Relaxed structures: Cd4HgSeTe4

In Cd4HgSeTe4, a fraction x of the Cd atoms was replaced by Mg. Every composition used one cell of 10 atoms with 4 of these sites, and the atoms and the lattice relaxed.

Cd4HgSeTe4 (Imm2), relaxed in optPBE-vdW (VASP):
{"group": "Imm2", "cell": {"a": 4.66, "b": 23.251, "c": 6.549}, "sites": [["Cd", "4d", 0, 0.0937, 0.0052], ["Cd", "4d", 0, 0.2988, 0.0048], ["Hg", "2b", 0, 0.5, 0.982], ["Se", "2a", 0, 0, 0.2483], ["Te", "4d", 0, 0.197, 0.25], ["Te", "4d", 0, 0.4015, 0.2498]]}

Cd4HgSeTe4 (Imm2), relaxed in vdW-DF-cx (SIESTA):
{"group": "Imm2", "cell": {"a": 4.54, "b": 22.789, "c": 6.393}, "sites": [["Cd", "4d", 0, 0.0933, 0.0053], ["Cd", "4d", 0, 0.2983, 0.0087], ["Hg", "2b", 0, 0.5, 0.9765], ["Se", "2a", 0, 0, 0.2509], ["Te", "4d", 0, 0.1962, 0.2508], ["Te", "4d", 0, 0.4024, 0.2466]]}

MgCd3HgSeTe4 (Cm), relaxed in vdW-DF-cx (SIESTA):
{"group": "Cm", "cell": {"a": 23.64, "b": 4.542, "c": 6.373, "beta": 105.57}, "sites": [["Cd", "2a", 0.0943, 0, 0.0999], ["Cd", "2a", 0.2982, 0, 0.3069], ["Cd", "2a", 0.4064, 0.5, 0.9113], ["Hg", "2a", 0.0002, 0.5, 0.4749], ["Mg", "2a", 0.2011, 0.5, 0.71], ["Se", "2a", 0.0002, 0, 0.2495], ["Te", "2a", 0.0978, 0.5, 0.8442], ["Te", "2a", 0.1965, 0, 0.4519], ["Te", "2a", 0.3031, 0.5, 0.053], ["Te", "2a", 0.4024, 0, 0.6483]]}

Mg2Cd2HgSeTe4 (Cm), relaxed in optPBE-vdW (VASP):
{"group": "Cm", "cell": {"a": 23.921, "b": 4.626, "c": 6.476, "beta": 105.59}, "sites": [["Cd", "2a", 0.0939, 0, 0.0889], ["Cd", "2a", 0.2991, 0, 0.2957], ["Hg", "2a", 0.4987, 0, 0.5143], ["Mg", "2a", 0.2016, 0.5, 0.6999], ["Mg", "2a", 0.4069, 0.5, 0.8983], ["Se", "2a", 0.4979, 0.5, 0.7551], ["Te", "2a", 0.1004, 0.5, 0.356], ["Te", "2a", 0.1973, 0, 0.9398], ["Te", "2a", 0.3031, 0.5, 0.5616], ["Te", "2a", 0.4011, 0, 0.1404]]}

Mg2Cd2HgSeTe4 (Cm), relaxed in vdW-DF-cx (SIESTA):
{"group": "Cm", "cell": {"a": 23.658, "b": 4.543, "c": 6.331, "beta": 105.46}, "sites": [["Cd", "2a", 0.095, 0, 0.0924], ["Cd", "2a", 0.2988, 0, 0.2908], ["Hg", "2a", 0.4972, 0, 0.5223], ["Mg", "2a", 0.201, 0.5, 0.6925], ["Mg", "2a", 0.4081, 0.5, 0.8967], ["Se", "2a", 0.0004, 0, 0.7534], ["Te", "2a", 0.097, 0.5, 0.3549], ["Te", "2a", 0.1969, 0, 0.943], ["Te", "2a", 0.3038, 0.5, 0.5566], ["Te", "2a", 0.4018, 0, 0.1474]]}

Mg3CdHgSeTe4 (Cm), relaxed in vdW-DF-cx (SIESTA):
{"group": "Cm", "cell": {"a": 23.662, "b": 4.542, "c": 6.304, "beta": 105.4}, "sites": [["Cd", "2a", 0.2988, 0, 0.3073], ["Hg", "2a", 0.0003, 0.5, 0.4764], ["Mg", "2a", 0.0929, 0, 0.1009], ["Mg", "2a", 0.201, 0.5, 0.7083], ["Mg", "2a", 0.4071, 0.5, 0.9158], ["Se", "2a", 0, 0, 0.2439], ["Te", "2a", 0.0981, 0.5, 0.8475], ["Te", "2a", 0.1958, 0, 0.4473], ["Te", "2a", 0.3034, 0.5, 0.05], ["Te", "2a", 0.4026, 0, 0.6526]]}

Mg4HgSeTe4 (Imm2), relaxed in optPBE-vdW (VASP):
{"group": "Imm2", "cell": {"a": 4.584, "b": 22.82, "c": 6.427}, "sites": [["Hg", "2b", 0, 0.5, 0.0134], ["Mg", "4d", 0, 0.0935, 0.9914], ["Mg", "4d", 0, 0.2987, 0.9992], ["Se", "2a", 0, 0, 0.7639], ["Te", "4d", 0, 0.1973, 0.751], ["Te", "4d", 0, 0.3991, 0.7448]]}

Mg4HgSeTe4 (Imm2), relaxed in vdW-DF-cx (SIESTA):
{"group": "Imm2", "cell": {"a": 4.536, "b": 22.774, "c": 6.319}, "sites": [["Hg", "2b", 0, 0.5, 0.0237], ["Mg", "4d", 0, 0.0931, 0.9911], ["Mg", "4d", 0, 0.2993, 0.993], ["Se", "2a", 0, 0, 0.756], ["Te", "4d", 0, 0.1967, 0.7506], ["Te", "4d", 0, 0.4021, 0.7504]]}
